Relaxed structures from a DFT study of Ni on La's site in La2O3 (P-3m1)

They can include metastable forms and reference structures, such as a clean host or a free molecule. Learned potentials proposed many of the starting structures, and made any amorphous part.

A periodic cell (La23NiO36, charge -1), relaxed in r2SCAN:
60
Lattice="7.8705 0 -6.1266 -3.9353 6.8161 -6.1266 3.9353 6.8161 6.1266" pbc="T T T"
O 4.027 9.145 -8.606
O 1.957 5.718 -8.292
O 5.915 5.733 -8.348
La 2.034 8.018 -7.788
La 3.942 4.563 -7.658
La 5.881 7.986 -7.693
O 5.662 3.639 -6.279
O 3.965 6.966 -6.23
O 5.844 10.14 -6.226
O 2.125 10.173 -6.225
O 1.919 3.438 -6.089
O 7.862 6.815 -6.085
O -0.027 6.746 -6.035
La 3.913 2.322 -4.576
La 5.938 5.628 -4.63
La -2.003 5.712 -4.621
La 1.897 5.662 -4.584
La 0.018 9.068 -4.639
La 3.952 9.06 -4.629
La 7.884 9.058 -4.609
La 5.931 12.554 -4.621
Ni 8.779 2.799 -4.157
O 7.902 4.46 -4.061
O -2.038 8.024 -4.088
O 5.683 1.079 -3.969
O 5.916 7.921 -3.96
O 7.859 11.335 -3.973
O 3.981 11.356 -3.986
O -0.034 4.529 -3.896
O 3.916 4.601 -3.912
O 1.992 7.905 -3.939
O 5.931 5.654 -2.201
O 9.83 5.701 -2.212
O 0.027 9.036 -2.225
O 3.943 9.081 -2.17
O 7.871 9.065 -2.179
O 2.022 12.514 -2.183
O -0.013 2.271 -2.1
O 1.934 5.618 -2.063
O 3.866 2.32 -2.023
La 7.903 4.513 -1.552
La 3.983 4.596 -1.504
La 1.978 7.942 -1.509
La 5.918 7.935 -1.525
La 0.016 11.357 -1.547
La 3.962 11.357 -1.528
La 1.891 1.107 -1.388
La -0.093 4.515 -1.404
La 9.84 7.955 -1.434
O 0.016 13.335 -0.178
O 7.825 6.825 -0.052
O 3.984 6.814 -0.04
O 1.977 10.183 -0.011
O 1.868 3.352 0.356
La 1.998 5.674 1.515
La 5.979 5.726 1.523
La 3.934 9.11 1.549
O 4.022 4.552 2.103
O 1.986 7.967 2.204
O 5.892 7.976 2.22

A periodic cell (La23NiO36, charge -1, atomic moments summing to 1.9 μB), relaxed in r2SCAN:
60
Lattice="7.8705 0 -6.1266 -3.9353 6.8161 -6.1266 3.9353 6.8161 6.1266" pbc="T T T"
O 1.917 5.727 -8.302
O 5.934 5.743 -8.342
O 3.915 9.087 -7.999
La 3.946 4.541 -7.632
La 1.93 7.948 -7.586
La 5.905 7.939 -7.594
O 5.674 3.566 -6.273
O 3.929 6.727 -6.112
O 7.865 6.677 -6.08
O -0.119 6.894 -6.078
O 5.984 10.25 -6.122
La 3.935 9.082 -4.671
La 4.031 2.258 -4.615
La 5.938 5.581 -4.617
La 1.962 5.668 -4.615
La -2.012 5.789 -4.609
La -0.107 9.116 -4.614
La 7.887 9.084 -4.616
La 5.972 12.56 -4.613
O 7.903 4.269 -3.954
O -0.038 4.546 -3.988
O 3.925 4.526 -3.951
O 5.9 7.927 -4.028
O 1.949 7.971 -4.031
O -2.215 8.115 -3.955
O 3.964 11.36 -4.024
O 6.116 1.239 -3.945
Ni 7.845 2.277 -3.868
O 7.896 11.354 -3.944
O 3.936 9.083 -2.251
O 3.966 2.219 -2.217
O 0.001 2.274 -2.166
O 1.932 5.707 -2.222
O 5.989 5.696 -2.194
O 9.786 5.682 -2.207
O -0.021 9.013 -2.183
O 7.871 9.045 -2.215
O 2.016 12.519 -2.213
La 1.982 7.952 -1.554
La 5.898 7.961 -1.556
La 3.93 11.339 -1.551
La 1.963 1.164 -1.492
La -0.01 4.529 -1.5
La 3.935 4.541 -1.514
La 7.891 4.566 -1.466
La 9.865 7.949 -1.493
La 0.009 11.367 -1.505
O 2.23 3.546 -0.159
O 3.976 6.844 -0.074
O 1.981 10.177 -0.074
O 5.861 10.227 -0.068
O -0.009 13.348 -0.144
O 5.831 3.473 0.015
O 7.986 6.872 0.042
La 1.916 5.596 1.514
La 5.902 5.688 1.513
La 3.938 9.088 1.493
O 1.987 7.921 2.144
O 5.922 7.981 2.144
O 3.934 4.564 2.187

A periodic cell (La23NiO36, charge +1, atomic moments summing to 3.7 μB), relaxed in r2SCAN:
60
Lattice="7.8705 0 -6.1266 -3.9353 6.8161 -6.1266 3.9353 6.8161 6.1266" pbc="T T T"
O 5.928 5.783 -8.424
O 1.913 5.781 -8.301
O 3.946 9.092 -8.072
La 3.933 4.568 -7.637
La 5.905 7.895 -7.508
La 1.921 7.975 -7.526
O 5.701 3.675 -6.263
O 7.77 13.304 -6.274
O 2.028 3.435 -6.146
O 7.803 6.68 -6.078
O 3.987 6.772 -6.11
O -0.101 6.936 -6.08
O 5.925 10.281 -6.112
La 4.008 2.31 -4.662
La -2.029 5.686 -4.681
La 5.908 5.621 -4.606
La 1.955 5.659 -4.594
La -0.069 9.11 -4.637
La 3.937 9.096 -4.593
La 7.894 9.089 -4.586
La 5.968 12.563 -4.61
O -2.4 8.142 -4.071
O 6.292 1.378 -4.03
O 7.857 4.085 -4.043
O -0.046 4.537 -4.017
O 5.9 7.948 -3.971
O 1.962 7.962 -3.983
O 3.952 11.369 -3.98
O 3.928 4.551 -3.931
O 7.872 11.348 -3.925
Ni 7.89 2.285 -3.84
O 4.005 2.205 -2.286
O 9.737 5.641 -2.3
O 0 2.272 -2.185
O 1.917 5.689 -2.186
O 6.034 5.685 -2.176
O -0.08 8.974 -2.201
O 7.901 9.049 -2.18
O 3.935 9.09 -2.153
O 1.997 12.531 -2.192
La 1.988 1.195 -1.516
La -0.059 4.531 -1.521
La 3.957 4.54 -1.515
La 1.961 7.938 -1.545
La 9.885 7.901 -1.52
La 5.926 7.966 -1.53
La -0.017 11.337 -1.523
La 3.922 11.375 -1.54
La 7.912 4.577 -1.375
O 2.299 3.467 -0.135
O 5.842 3.39 0.014
O 3.929 6.757 -0.02
O 8.031 6.824 0.043
O 1.911 10.252 -0.028
La 1.983 5.613 1.444
La 5.896 5.7 1.536
La 3.942 9.081 1.479
O 1.992 7.906 2.109
O 5.936 7.993 2.11
O 3.944 4.547 2.19

A periodic cell (La23NiO36, charge +3, atomic moments summing to 1.9 μB), relaxed in r2SCAN:
60
Lattice="7.8705 0 -6.1266 -3.9353 6.8161 -6.1266 3.9353 6.8161 6.1266" pbc="T T T"
O 3.83 8.979 -8.545
O 5.879 5.722 -8.366
O 1.867 5.864 -8.428
La 3.858 4.594 -7.689
La 5.849 7.864 -7.515
La 1.913 7.936 -7.354
O 5.536 3.63 -6.218
O 3.92 6.878 -6.164
O 2.042 10.147 -6.151
O 7.825 0.127 -6.076
O 2.031 3.509 -6.068
O 7.741 6.716 -6.06
O 0.014 6.916 -6.066
O 5.705 10.254 -6.084
O 7.193 1.132 -5.236
La 3.866 2.404 -4.745
La -1.987 5.639 -4.608
La 5.888 5.598 -4.617
La 7.819 9.052 -4.606
La 5.782 12.434 -4.643
La 1.925 5.654 -4.485
La -0.026 9.092 -4.538
La 3.901 9.089 -4.5
Ni 8.265 2.34 -4.153
O 7.923 4.085 -4.189
O 7.806 11.376 -4.062
O -2.146 8.055 -3.95
O -0.056 4.547 -3.917
O 3.913 4.613 -3.863
O 1.934 7.949 -3.856
O 5.848 7.901 -3.933
O 3.859 11.37 -3.875
O 4.116 2.192 -2.357
O -0.04 2.277 -2.161
O 6.036 5.641 -2.163
O 9.773 5.656 -2.183
O 7.806 9.087 -2.219
O -0.085 9.054 -2.063
O 1.886 12.585 -2.052
O 1.912 5.646 -2.047
O 3.925 9.093 -2.037
La 2.02 1.268 -1.537
La 7.877 4.445 -1.484
La 3.974 4.511 -1.489
La 5.889 7.927 -1.521
La 9.777 8.005 -1.518
La -0.027 11.309 -1.492
La 3.883 11.411 -1.47
La -0.085 4.513 -1.42
La 1.939 7.922 -1.441
O 2.266 3.339 -0.045
O 1.937 10.301 0.02
O 3.93 6.699 0.065
O 8.023 6.922 0.158
La 2.022 5.655 1.49
La 3.893 9.11 1.516
La 5.866 5.756 1.589
O 1.928 7.921 2.111
O 5.884 8.026 2.144
O 3.956 4.525 2.258

A periodic cell (La23NiO36, charge -3), relaxed in r2SCAN:
60
Lattice="7.8705 0 -6.1266 -3.9353 6.8161 -6.1266 3.9353 6.8161 6.1266" pbc="T T T"
O 1.952 5.616 -8.332
O 5.945 5.775 -8.322
La 3.974 4.527 -7.656
La 1.865 7.861 -7.66
La 5.896 8.047 -7.736
O 3.822 9.011 -7.24
O 5.653 3.503 -6.3
O -0.025 6.739 -6.173
O 6.166 10.271 -6.116
O 3.91 6.445 -6.024
La 3.943 9.064 -4.77
La 5.871 5.579 -4.671
La 1.975 5.654 -4.661
La 7.89 9.072 -4.665
La -0.04 9.235 -4.656
La 3.969 2.228 -4.581
La -1.958 5.751 -4.619
La 5.989 12.52 -4.647
O 5.889 7.915 -4.089
O 1.961 7.986 -4.114
O 3.988 11.332 -4.094
Ni 8.837 2.826 -3.956
O 7.845 4.391 -3.968
O -2.057 8.031 -4.037
O 7.95 11.361 -3.964
O 5.81 1.057 -3.87
O -0.031 4.528 -3.937
O 3.92 4.476 -3.911
O 1.934 5.743 -2.268
O 7.846 9.042 -2.252
O 3.944 9.066 -2.266
O 5.952 5.692 -2.25
O 0.059 9.062 -2.233
O 2.041 12.505 -2.217
O 3.899 2.232 -2.107
O -0.008 2.291 -2.123
O 9.755 5.743 -2.132
La 7.867 4.495 -1.577
La 5.903 7.939 -1.577
La 1.991 7.958 -1.575
La 3.931 11.313 -1.567
La 0.028 4.553 -1.464
La 3.916 4.567 -1.511
La -0.02 11.389 -1.529
La 1.905 1.124 -1.438
La 9.838 8.001 -1.449
O 2.126 3.67 -0.191
O 0.046 13.379 -0.169
O 3.977 6.885 -0.076
O 2.035 10.165 -0.051
O 0.096 6.783 0.004
O 7.826 6.912 -0.007
O 5.824 10.184 -0.026
O 5.636 3.654 0.084
La 1.926 5.643 1.537
La 5.931 5.707 1.475
La 3.936 9.094 1.507
O 3.95 4.667 2.209
O 1.999 7.958 2.201
O 5.881 7.986 2.227

A periodic cell (La23NiO36, charge -2, atomic moments summing to 1 μB), relaxed in r2SCAN:
60
Lattice="7.8705 0 -6.1266 -3.9353 6.8161 -6.1266 3.9353 6.8161 6.1266" pbc="T T T"
O 1.946 5.645 -8.322
O 5.932 5.765 -8.323
La 1.895 7.9 -7.688
La 5.949 8.003 -7.696
La 3.954 4.537 -7.645
O 3.897 9.067 -7.509
O 5.662 3.537 -6.299
O -0.022 6.791 -6.125
O 6.151 10.249 -6.118
O 3.922 6.539 -6.021
La 3.958 9.048 -4.792
La 5.857 5.593 -4.654
La 0.024 9.166 -4.655
La 3.95 2.242 -4.577
La 1.963 5.655 -4.631
La -1.972 5.755 -4.62
La 7.878 9.087 -4.64
La 5.979 12.519 -4.642
Ni 8.858 2.867 -4.441
O 2.002 7.957 -4.06
O 3.99 11.313 -4.088
O 7.86 4.444 -4.002
O 5.89 7.919 -4.048
O -2.065 8.038 -4.033
O 5.796 1.076 -3.896
O -0.04 4.54 -3.923
O 3.901 4.487 -3.894
O 7.933 11.362 -3.946
O 0.05 9.055 -2.254
O 3.951 9.065 -2.274
O 1.923 5.688 -2.186
O 5.904 5.671 -2.214
O 9.784 5.726 -2.161
O 7.841 9.046 -2.208
O 2.051 12.495 -2.214
O 0.002 2.293 -2.109
O 3.879 2.257 -2.096
La 7.864 4.565 -1.558
La 5.894 7.944 -1.559
La 2 7.955 -1.558
La 3.944 11.301 -1.565
La 3.908 4.551 -1.48
La 0.007 11.372 -1.52
La 1.906 1.097 -1.433
La -0.034 4.546 -1.443
La 9.843 8.002 -1.43
O 0.056 13.363 -0.171
O 2.028 10.162 -0.061
O 0.035 6.833 -0.017
O 7.835 6.839 -0.041
O 3.921 6.859 -0.047
O 5.82 10.198 -0.015
O 2.06 3.546 0.052
O 5.689 3.574 0.076
La 1.967 5.715 1.544
La 5.936 5.687 1.488
La 3.941 9.111 1.526
O 3.948 4.634 2.201
O 1.994 7.986 2.226
O 5.884 7.966 2.208

A periodic cell (La23NiO36, atomic moments summing to 1 μB), relaxed in r2SCAN:
60
Lattice="7.8705 0 -6.1266 -3.9353 6.8161 -6.1266 3.9353 6.8161 6.1266" pbc="T T T"
O 4.034 9.155 -8.593
O 5.912 5.759 -8.385
O 1.955 5.733 -8.268
La 2.024 8.023 -7.787
La 3.951 4.572 -7.652
La 5.89 7.972 -7.638
O 5.688 3.685 -6.264
O 4.016 6.961 -6.216
O 5.846 10.142 -6.228
O 2.118 10.164 -6.202
O 1.928 3.444 -6.083
O 7.849 6.803 -6.074
O -0.057 6.778 -6.007
La 0.073 9.055 -4.67
La 3.922 2.332 -4.578
La 5.926 5.645 -4.635
La -2.011 5.687 -4.645
La 1.891 5.654 -4.582
La 3.966 9.063 -4.612
La 7.884 9.071 -4.591
La 5.936 12.566 -4.605
Ni 8.71 2.769 -4.183
O 7.939 4.386 -4.063
O -2.099 8.099 -4.097
O 5.7 1.101 -3.964
O 7.856 11.339 -3.958
O 3.991 11.355 -3.975
O -0.045 4.525 -3.918
O 3.921 4.612 -3.91
O 2.003 7.902 -3.942
O 5.922 7.923 -3.94
O 0.01 9.02 -2.259
O 5.954 5.65 -2.202
O 9.821 5.68 -2.249
O 3.944 9.075 -2.15
O 7.885 9.066 -2.158
O 2.018 12.499 -2.193
O -0.014 2.267 -2.116
O 1.932 5.614 -2.062
O 3.863 2.332 -2.016
La 0.017 11.349 -1.554
La 7.91 4.534 -1.484
La 3.994 4.61 -1.517
La 1.973 7.94 -1.517
La 5.933 7.944 -1.517
La 3.964 11.35 -1.525
La 1.892 1.093 -1.422
La -0.113 4.522 -1.434
La 9.848 7.935 -1.449
O 0.006 13.332 -0.18
O 7.848 6.786 -0.056
O 3.962 6.8 -0.02
O 1.945 10.208 -0.002
O 1.808 3.322 0.366
La 2.032 5.72 1.48
La 5.976 5.709 1.53
La 3.944 9.105 1.533
O 4.001 4.53 2.08
O 1.988 7.968 2.194
O 5.906 7.97 2.202

A periodic cell (La23NiO36, atomic moments summing to 2.8 μB), relaxed in r2SCAN:
60
Lattice="7.8705 0 -6.1266 -3.9353 6.8161 -6.1266 3.9353 6.8161 6.1266" pbc="T T T"
O 5.913 5.792 -8.418
O 4.007 9.139 -8.385
O 1.959 5.74 -8.255
La 2.014 8.026 -7.779
La 3.959 4.565 -7.646
La 5.896 7.977 -7.606
O 5.717 3.699 -6.266
O 5.904 10.157 -6.174
O 1.924 3.429 -6.104
O 7.853 6.794 -6.072
O 4.073 6.853 -6.123
O 2.019 10.193 -6.113
O -0.078 6.832 -6.009
La -1.998 5.668 -4.672
La 0.095 9.097 -4.695
La 3.935 2.311 -4.599
La 5.879 5.645 -4.637
La 1.911 5.661 -4.608
La 3.98 9.063 -4.613
La 7.891 9.071 -4.576
La 5.95 12.559 -4.609
Ni 8.638 2.735 -4.255
O -2.161 8.123 -4.155
O 7.927 4.335 -4.087
O 5.768 1.12 -3.983
O 2.009 7.928 -3.965
O 3.993 11.347 -3.965
O -0.041 4.528 -3.943
O 3.897 4.579 -3.909
O 5.929 7.927 -3.913
O 7.871 11.335 -3.944
O -0.013 9.007 -2.277
O 5.941 5.626 -2.184
O 9.788 5.669 -2.243
O 3.942 9.073 -2.159
O 2.019 12.495 -2.18
O -0.003 2.269 -2.122
O 3.897 2.304 -2.092
O 1.917 5.668 -2.132
O 7.885 9.056 -2.129
La 3.918 4.575 -1.5
La 5.929 7.932 -1.498
La 1.963 7.952 -1.526
La -0.002 11.337 -1.548
La 3.967 11.346 -1.52
La 1.919 1.116 -1.436
La -0.086 4.528 -1.448
La 7.899 4.54 -1.445
La 9.872 7.929 -1.438
O -0.026 13.342 -0.185
O 3.914 6.794 0.005
O 7.858 6.758 -0.04
O 1.938 10.216 -0.003
O 1.962 3.439 0.142
La 2.041 5.727 1.48
La 5.967 5.698 1.538
La 3.95 9.102 1.524
O 3.989 4.551 2.133
O 1.996 7.965 2.208
O 5.909 7.965 2.19

A periodic cell (La23NiO36, charge +2, atomic moments summing to 1 μB), relaxed in r2SCAN:
60
Lattice="7.8705 0 -6.1266 -3.9353 6.8161 -6.1266 3.9353 6.8161 6.1266" pbc="T T T"
O 3.825 8.974 -8.538
O 1.874 5.866 -8.43
O 5.883 5.699 -8.335
La 3.86 4.58 -7.679
La 5.826 7.878 -7.571
La 1.929 7.952 -7.37
O 5.533 3.607 -6.204
O 3.907 6.889 -6.168
O 2.038 10.159 -6.154
O 2.024 3.509 -6.066
O 7.769 6.72 -6.052
O 0.016 6.899 -6.077
O 5.722 10.252 -6.092
O 7.185 1.069 -5.28
La 3.859 2.404 -4.73
La 5.807 12.446 -4.656
La 5.906 5.593 -4.611
La -2 5.655 -4.588
La 7.823 9.046 -4.605
La 1.924 5.672 -4.494
La -0.061 9.088 -4.534
La 3.906 9.098 -4.513
Ni 8.264 2.366 -4.182
O 7.91 4.161 -4.117
O -2.129 8.007 -3.98
O 7.806 11.357 -4.028
O -0.046 4.548 -3.912
O 3.908 4.619 -3.864
O 5.85 7.905 -3.93
O 1.932 7.965 -3.866
O 3.869 11.377 -3.883
O 4.1 2.197 -2.347
O 6.022 5.654 -2.153
O 9.774 5.665 -2.175
O 7.811 9.074 -2.205
O -0.033 2.277 -2.146
O 1.91 5.667 -2.062
O -0.086 9.055 -2.069
O 3.93 9.105 -2.053
O 1.903 12.578 -2.074
La 2.011 1.258 -1.508
La 7.873 4.425 -1.522
La 3.963 4.523 -1.48
La 5.886 7.926 -1.516
La 9.793 8 -1.478
La -0.028 11.318 -1.493
La 3.888 11.422 -1.475
La -0.066 4.515 -1.418
La 1.941 7.942 -1.445
O 2.256 3.362 -0.064
O 11.76 6.816 0.019
O 1.934 10.278 0.004
O 3.94 6.728 0.052
O 8.005 6.936 0.182
La 1.998 5.65 1.507
La 3.889 9.11 1.528
La 5.875 5.756 1.579
O 1.935 7.925 2.123
O 5.875 8.025 2.161
O 3.954 4.534 2.251

A periodic cell (La23NiO36, charge +2, atomic moments summing to 4.6 μB), relaxed in r2SCAN:
60
Lattice="7.8705 0 -6.1266 -3.9353 6.8161 -6.1266 3.9353 6.8161 6.1266" pbc="T T T"
O 5.922 5.809 -8.436
O 1.914 5.797 -8.322
O 3.938 9.079 -8.094
La 3.927 4.584 -7.648
La 5.915 7.895 -7.477
La 1.914 7.966 -7.486
O 5.686 3.668 -6.266
O 7.756 13.324 -6.265
O 2.04 3.443 -6.131
O 7.789 6.694 -6.087
O 3.996 6.767 -6.103
O -0.053 6.948 -6.093
O 1.893 10.181 -6.099
O 5.907 10.295 -6.099
La 3.965 2.329 -4.695
La -2.023 5.679 -4.684
La 5.908 5.621 -4.611
La 1.958 5.656 -4.579
La -0.037 9.106 -4.612
La 3.935 9.083 -4.568
La 7.894 9.091 -4.582
La 5.937 12.508 -4.617
O 6.338 1.39 -4.131
O 7.888 4.059 -4.093
O -2.406 8.202 -4.147
O -0.05 4.544 -4.014
O 5.901 7.939 -3.963
O 1.966 7.953 -3.955
O 3.935 11.354 -3.963
O 3.931 4.552 -3.923
O 7.873 11.355 -3.932
Ni 7.866 2.277 -3.836
O 4.039 2.194 -2.318
O 9.741 5.647 -2.296
O 0.005 2.273 -2.183
O 1.922 5.672 -2.167
O 6.028 5.662 -2.176
O -0.077 8.989 -2.181
O 7.891 9.059 -2.176
O 1.987 12.537 -2.176
O 3.938 9.086 -2.125
La 2.002 1.195 -1.538
La -0.067 4.537 -1.526
La 3.973 4.53 -1.519
La 1.964 7.926 -1.524
La 9.871 7.915 -1.525
La 5.928 7.96 -1.531
La -0.017 11.333 -1.522
La 3.919 11.377 -1.53
La 7.923 4.581 -1.373
O 2.304 3.454 -0.138
O 3.916 6.732 -0.002
O 8.027 6.804 0.034
O 1.903 10.274 -0.013
La 2 5.634 1.449
La 5.889 5.698 1.54
La 3.935 9.088 1.479
O 1.987 7.914 2.115
O 5.929 7.994 2.104
O 3.944 4.541 2.203

A periodic cell (La23NiO36, charge +3, atomic moments summing to 1.9 μB), relaxed in r2SCAN:
60
Lattice="7.8705 0 -6.1266 -3.9353 6.8161 -6.1266 3.9353 6.8161 6.1266" pbc="T T T"
O 3.914 9.18 -8.729
O 5.942 5.729 -8.301
O 1.998 5.76 -8.249
La 3.904 4.612 -7.667
La 5.779 8.036 -7.728
La 1.972 8.07 -7.647
O 2.058 3.413 -6.157
O 2.121 10.23 -6.23
O 5.781 10.202 -6.214
O 0.057 6.969 -6.095
O 4.065 6.995 -6.141
O 6.08 3.357 -6.038
O 7.987 6.53 -5.92
O 7.767 0.3 -5.777
O 7.301 3.235 -5.316
La 2.001 5.772 -4.661
La 5.919 5.87 -4.711
La 3.915 2.307 -4.608
La -1.957 5.682 -4.625
La -0.016 9.113 -4.641
La 8.002 9.085 -4.573
La 5.874 12.527 -4.554
La 3.976 9.149 -4.542
Ni 7.779 1.599 -4.352
O -2.201 8.081 -4.156
O 4.025 4.602 -4.123
O 5.968 1.203 -4.022
O 0.04 4.607 -4.041
O 7.862 11.37 -3.96
O 1.998 8.042 -3.946
O 5.99 8.049 -3.923
O 3.927 11.412 -3.821
O 6.141 5.698 -2.385
O 2.054 5.749 -2.267
O 0.033 2.337 -2.161
O 3.981 2.319 -2.236
O 9.828 5.619 -2.249
O -0.046 8.994 -2.14
O 3.989 9.098 -2.065
O 8.039 9.131 -2.071
O 1.908 12.605 -1.947
La 4.054 4.612 -1.6
La 0.144 4.616 -1.543
La 9.947 7.887 -1.527
La 2.02 7.983 -1.533
La 6.013 7.979 -1.503
La -0.001 11.256 -1.495
La 2.014 1.287 -1.397
La 3.933 11.41 -1.431
La 7.9 4.561 -1.344
O 2.362 3.66 -0.113
O 7.884 6.709 0.017
O 1.914 10.224 0.015
O 4.021 6.707 0.063
La 2.177 5.678 1.413
La 4 9.127 1.515
La 5.92 5.747 1.637
O 2.072 7.941 2.162
O 5.941 8 2.227
O 4.06 4.49 2.288

A periodic cell (La23NiO36, charge +3, atomic moments summing to 3.7 μB), relaxed in r2SCAN:
60
Lattice="7.8705 0 -6.1266 -3.9353 6.8161 -6.1266 3.9353 6.8161 6.1266" pbc="T T T"
O 3.949 9.284 -8.434
O 5.953 5.761 -8.349
O 2.022 5.764 -8.205
La 3.951 4.612 -7.627
La 1.957 8.046 -7.562
La 5.862 8.001 -7.62
O 7.642 13.292 -6.296
O 2.083 3.405 -6.118
O 0.039 6.976 -6.124
O 4.114 6.955 -6.089
O 5.884 10.198 -6.15
O 6.178 3.438 -6.032
O 7.892 6.702 -6.015
O 7.279 3.578 -5.099
La -2.008 5.652 -4.677
La -0.001 9.113 -4.653
La 3.958 2.281 -4.626
La 2.011 5.729 -4.642
La 5.943 5.851 -4.636
La 7.991 9.103 -4.555
La 5.983 12.53 -4.564
La 3.997 9.118 -4.518
O -2.38 8.119 -4.299
Ni 7.787 2.029 -4.093
O 0.02 4.61 -4.052
O 4.037 4.585 -4.072
O 6.144 1.229 -3.993
O 2.005 8.008 -3.968
O 5.994 8.033 -3.859
O 3.982 11.396 -3.92
O 7.898 11.356 -3.869
O 9.647 5.549 -2.414
O 4 2.269 -2.262
O 6.106 5.682 -2.269
O 0.045 2.32 -2.169
O 2.04 5.732 -2.244
O -0.061 8.96 -2.237
O 3.982 9.109 -2.069
O 2.001 12.546 -2.106
O 8.045 9.136 -2.035
La 0.096 4.599 -1.584
La 4.048 4.581 -1.585
La 1.999 1.196 -1.466
La 9.957 7.806 -1.538
La 1.99 7.984 -1.549
La 6.016 8.002 -1.464
La -0.035 11.323 -1.532
La 3.956 11.408 -1.482
La 7.91 4.606 -1.198
O 2.302 3.587 -0.158
O 5.924 3.393 -0.04
O 3.994 6.727 0.043
O 7.989 6.801 0.044
O 1.895 10.261 0.036
La 2.116 5.703 1.367
La 3.998 9.125 1.495
La 5.913 5.719 1.603
O 2.076 7.928 2.14
O 3.994 4.529 2.196
O 5.953 7.995 2.178

A periodic cell (La23NiO36, charge +2, atomic moments summing to 1 μB), relaxed in r2SCAN:
60
Lattice="7.8705 0 -6.1266 -3.9353 6.8161 -6.1266 3.9353 6.8161 6.1266" pbc="T T T"
O 1.918 5.752 -8.36
O 5.895 5.8 -8.42
La 3.935 4.57 -7.687
La 5.743 8.028 -7.732
La 1.888 8.011 -7.629
O 3.889 7.15 -6.389
O 5.717 3.679 -6.297
O 0.114 7.002 -6.166
O 2.043 10.117 -6.212
O 5.724 10.099 -6.228
O 2.027 3.453 -6.138
O 7.952 6.488 -5.888
O 7.821 0.216 -5.844
La 3.921 2.37 -4.688
La -2.012 5.613 -4.675
La 6.016 5.55 -4.573
La 1.923 5.707 -4.603
La 3.933 9.049 -4.576
La 7.896 8.964 -4.587
La -0.02 9.098 -4.624
La 5.866 12.483 -4.586
Ni 7.832 1.431 -4.413
O -2.205 8.016 -4.159
O 6.071 1.214 -4.144
O 7.826 11.3 -4.059
O -0.038 4.561 -4.038
O 3.939 4.652 -4.025
O 5.904 7.868 -3.964
O 1.957 7.975 -3.9
O 3.891 11.363 -3.924
O 8.002 4.037 -3.681
O 7.838 2.721 -2.994
O 3.966 2.311 -2.316
O 1.928 5.691 -2.205
O 6.021 5.663 -2.179
O 7.879 9.077 -2.177
O 0.014 2.32 -2.144
O -0.088 8.969 -2.102
O 3.948 9.072 -2.083
O 9.886 5.708 -2.016
O 1.93 12.571 -1.964
La -0.052 4.579 -1.501
La 3.943 4.59 -1.537
La 1.975 7.926 -1.494
La 5.933 7.944 -1.518
La 3.939 11.359 -1.491
La 1.999 1.283 -1.436
La 9.884 8.029 -1.434
La 0.002 11.256 -1.446
La 7.887 4.663 -1.256
O 2.367 3.533 -0.068
O 7.838 6.795 0.045
O 1.918 10.169 0.009
O 3.917 6.706 0.104
La 3.923 9.076 1.528
La 2.059 5.596 1.565
La 5.875 5.758 1.645
O 1.997 7.898 2.22
O 5.912 8.005 2.188
O 4.015 4.485 2.33

A periodic cell (La23NiO36, charge -1, atomic moments summing to 1.9 μB), relaxed in r2SCAN:
60
Lattice="7.8705 0 -6.1266 -3.9353 6.8161 -6.1266 3.9353 6.8161 6.1266" pbc="T T T"
O 5.916 5.611 -8.27
O 1.951 5.698 -8.331
La 5.921 7.887 -7.707
La 3.912 4.516 -7.641
La 1.915 7.932 -7.615
O 3.933 9.05 -7.494
O -0.022 6.797 -6.161
O 5.873 3.347 -6.073
O 3.917 6.526 -6.058
O 7.843 6.7 -6.102
O 6.082 10.394 -6.027
La 3.936 9.129 -4.762
La 5.826 5.675 -4.66
La 7.871 9.098 -4.65
La 3.874 2.236 -4.599
Ni 7.059 2.679 -4.633
La -1.974 5.696 -4.602
La 1.957 5.684 -4.644
La -0.093 9.105 -4.627
La 5.971 12.514 -4.648
O 1.964 8.004 -4.085
O 5.866 7.973 -4.062
O 6.047 1.269 -3.959
O 7.779 4.27 -3.997
O -0.012 4.517 -3.975
O 3.935 11.368 -4.035
O 3.89 4.479 -3.947
O -1.949 7.894 -3.922
O 7.902 11.354 -3.917
O 9.708 5.625 -2.255
O 5.924 5.722 -2.257
O -0.043 2.246 -2.178
O 3.913 2.195 -2.191
O 1.939 5.734 -2.24
O 0 9.047 -2.177
O 3.93 9.105 -2.247
O 7.873 9.056 -2.204
O 1.974 12.489 -2.193
La 1.997 7.968 -1.578
La 5.877 7.971 -1.57
La 3.91 11.361 -1.568
La 1.896 1.13 -1.459
La 0.05 4.498 -1.51
La 3.915 4.536 -1.527
La 7.804 4.535 -1.507
La 9.836 7.881 -1.52
La -0.045 11.361 -1.528
O 2.125 3.544 -0.196
O -0.094 13.388 -0.2
O 3.946 6.856 -0.072
O 5.725 3.591 0.006
O 7.883 6.845 0.008
O 1.983 10.168 -0.019
O 5.898 10.177 -0.046
La 1.87 5.59 1.479
La 5.856 5.675 1.501
La 3.887 9.064 1.487
O 1.954 7.884 2.135
O 3.871 4.565 2.175
O 5.85 7.953 2.189
